Relaxed structures: Zr2Si2TeSe

In Zr2Si2TeSe, a fraction x of the Si atoms was replaced by Ge. Every composition used one cell of 12 atoms with 4 of these sites, and the atoms and the lattice relaxed.

Zr2Si2TeSe (P4mm), relaxed in SG4 (VASP) (doubtful: it relaxed to a cell whose proportions differ from the given one's by over 8%):
{"group": "P4mm", "cell": {"a": 3.625, "c": 8.789}, "sites": [["Se", "1b", 0.5, 0.5, 0.8767], ["Si", "2c", 0, 0.5, 0.2333], ["Te", "1a", 0, 0, 0.6218], ["Zr", "1a", 0, 0, 0.9901], ["Zr", "1b", 0.5, 0.5, 0.4734]]}

Zr2Si2TeSe (P4mm), relaxed in HSE06 (our DFT code):
{"group": "P4mm", "cell": {"a": 3.622, "c": 9.318}, "sites": [["Se", "1b", 0.5, 0.5, 0.8921], ["Si", "2c", 0, 0.5, 0.2329], ["Te", "1a", 0, 0, 0.6087], ["Zr", "1a", 0, 0, 0.0016], ["Zr", "1b", 0.5, 0.5, 0.4603]]}

Zr4Si3GeTe2Se2 (Fmm2), relaxed in PBEsol (our DFT code):
{"group": "Fmm2", "cell": {"a": 7.295, "b": 7.295, "c": 17.699}, "sites": [["Ge", "4a", 0, 0, 0.1334], ["Se", "8c", 0, 0.2492, 0.3103], ["Si", "4a", 0, 0, 0.6334], ["Si", "8b", 0.25, 0.25, 0.1333], ["Te", "8d", 0.249, 0, 0.9402], ["Zr", "8c", 0, 0.248, 0.5137], ["Zr", "8d", 0.2481, 0, 0.7548]]}

Zr4Si3GeTe2Se2 (Fmm2), relaxed in SG4 (VASP) (doubtful: it relaxed to a cell whose proportions differ from the given one's by over 8%):
{"group": "Fmm2", "cell": {"a": 7.295, "b": 7.295, "c": 17.498}, "sites": [["Ge", "4a", 0, 0, 0.3667], ["Se", "8d", 0.2491, 0, 0.1877], ["Si", "4a", 0, 0, 0.8668], ["Si", "8b", 0.25, 0.25, 0.3668], ["Te", "8c", 0, 0.2489, 0.5611], ["Zr", "8c", 0, 0.248, 0.7442], ["Zr", "8d", 0.248, 0, 0.9878]]}

Zr4Si3GeTe2Se2 (Fmm2), relaxed in HSE06 (our DFT code):
{"group": "Fmm2", "cell": {"a": 7.291, "b": 7.292, "c": 18.459}, "sites": [["Ge", "4a", 0, 0, 0.1335], ["Se", "8c", 0, 0.2492, 0.3049], ["Si", "4a", 0, 0, 0.6335], ["Si", "8b", 0.25, 0.25, 0.1335], ["Te", "8d", 0.249, 0, 0.9446], ["Zr", "8c", 0, 0.2479, 0.5184], ["Zr", "8d", 0.248, 0, 0.7507]]}

Zr2SiGeTeSe (Pmm2), relaxed in r2SCAN (our DFT code):
{"group": "Pmm2", "cell": {"a": 3.67, "b": 3.671, "c": 9.465}, "sites": [["Ge", "1c", 0.5, 0, 0.2331], ["Se", "1d", 0.5, 0.5, 0.8952], ["Si", "1b", 0, 0.5, 0.2331], ["Te", "1a", 0, 0, 0.6049], ["Zr", "1a", 0, 0, 0.003], ["Zr", "1d", 0.5, 0.5, 0.4593]]}

Zr2SiGeTeSe (Pmm2), relaxed in PBEsol (our DFT code):
{"group": "Pmm2", "cell": {"a": 3.672, "b": 3.672, "c": 8.786}, "sites": [["Ge", "1c", 0.5, 0, 0.2335], ["Se", "1d", 0.5, 0.5, 0.8773], ["Si", "1b", 0, 0.5, 0.2336], ["Te", "1a", 0, 0, 0.6204], ["Zr", "1a", 0, 0, 0.9883], ["Zr", "1d", 0.5, 0.5, 0.4755]]}

Zr2SiGeTeSe (Pmm2), relaxed in SG4 (VASP) (doubtful: it relaxed to a cell whose proportions differ from the given one's by over 8%):
{"group": "Pmm2", "cell": {"a": 3.67, "b": 3.67, "c": 8.711}, "sites": [["Ge", "1b", 0, 0.5, 0.7664], ["Se", "1d", 0.5, 0.5, 0.1259], ["Si", "1c", 0.5, 0, 0.7661], ["Te", "1a", 0, 0, 0.3776], ["Zr", "1a", 0, 0, 0.0131], ["Zr", "1d", 0.5, 0.5, 0.5223]]}

Zr2SiGeTeSe (Pmm2), relaxed in HSE06 (our DFT code):
{"group": "Pmm2", "cell": {"a": 3.668, "b": 3.669, "c": 9.154}, "sites": [["Ge", "1c", 0.5, 0, 0.233], ["Se", "1d", 0.5, 0.5, 0.8883], ["Si", "1b", 0, 0.5, 0.233], ["Te", "1a", 0, 0, 0.6124], ["Zr", "1a", 0, 0, 0.996], ["Zr", "1d", 0.5, 0.5, 0.4659]]}

Zr4SiGe3Te2Se2 (Fmm2), relaxed in PBEsol (our DFT code):
{"group": "Fmm2", "cell": {"a": 7.396, "b": 7.396, "c": 17.46}, "sites": [["Ge", "4a", 0, 0, 0.6331], ["Ge", "8b", 0.25, 0.25, 0.1331], ["Se", "8d", 0.2491, 0, 0.8123], ["Si", "4a", 0, 0, 0.133], ["Te", "8c", 0, 0.2488, 0.4395], ["Zr", "8c", 0, 0.2479, 0.2568], ["Zr", "8d", 0.2479, 0, 0.0109]]}

Zr4SiGe3Te2Se2 (Fmm2), relaxed in SG4 (VASP) (doubtful: it relaxed to a cell whose proportions differ from the given one's by over 8%):
{"group": "Fmm2", "cell": {"a": 7.393, "b": 7.393, "c": 17.317}, "sites": [["Ge", "4a", 0, 0, 0.633], ["Ge", "8b", 0.25, 0.25, 0.133], ["Se", "8d", 0.249, 0, 0.8139], ["Si", "4a", 0, 0, 0.1329], ["Te", "8c", 0, 0.2488, 0.4386], ["Zr", "8c", 0, 0.2478, 0.2574], ["Zr", "8d", 0.2479, 0, 0.0098]]}

Zr4SiGe3Te2Se2 (Fmm2), relaxed in HSE06 (our DFT code):
{"group": "Fmm2", "cell": {"a": 7.389, "b": 7.39, "c": 18.137}, "sites": [["Ge", "4a", 0, 0, 0.6334], ["Ge", "8b", 0.25, 0.25, 0.1334], ["Se", "8d", 0.2492, 0, 0.8069], ["Si", "4a", 0, 0, 0.1334], ["Te", "8c", 0, 0.2489, 0.4429], ["Zr", "8c", 0, 0.2478, 0.2534], ["Zr", "8d", 0.2478, 0, 0.0156]]}

Zr2Ge2TeSe (P4mm), relaxed in r2SCAN (our DFT code):
{"group": "P4mm", "cell": {"a": 3.724, "c": 9.243}, "sites": [["Ge", "2c", 0, 0.5, 0.2331], ["Se", "1b", 0.5, 0.5, 0.8902], ["Te", "1a", 0, 0, 0.6098], ["Zr", "1a", 0, 0, 0.9963], ["Zr", "1b", 0.5, 0.5, 0.466]]}

Zr2Ge2TeSe (P4mm), relaxed in PBEsol (our DFT code):
{"group": "P4mm", "cell": {"a": 3.727, "c": 8.659}, "sites": [["Ge", "2c", 0, 0.5, 0.2342], ["Se", "1b", 0.5, 0.5, 0.8729], ["Te", "1a", 0, 0, 0.6216], ["Zr", "1a", 0, 0, 0.9843], ["Zr", "1b", 0.5, 0.5, 0.4815]]}

Zr2Ge2TeSe (P4mm), relaxed in SG4 (VASP):
{"group": "P4mm", "cell": {"a": 3.728, "c": 8.581}, "sites": [["Ge", "2c", 0, 0.5, 0.2346], ["Se", "1b", 0.5, 0.5, 0.8691], ["Te", "1a", 0, 0, 0.6233], ["Zr", "1a", 0, 0, 0.9829], ["Zr", "1b", 0.5, 0.5, 0.4841]]}

Zr2Ge2TeSe (P4mm), relaxed in HSE06 (our DFT code):
{"group": "P4mm", "cell": {"a": 3.748, "c": 8.755}, "sites": [["Ge", "2c", 0, 0.5, 0.2339], ["Se", "1b", 0.5, 0.5, 0.8764], ["Te", "1a", 0, 0, 0.6194], ["Zr", "1a", 0, 0, 0.986], ["Zr", "1b", 0.5, 0.5, 0.479]]}
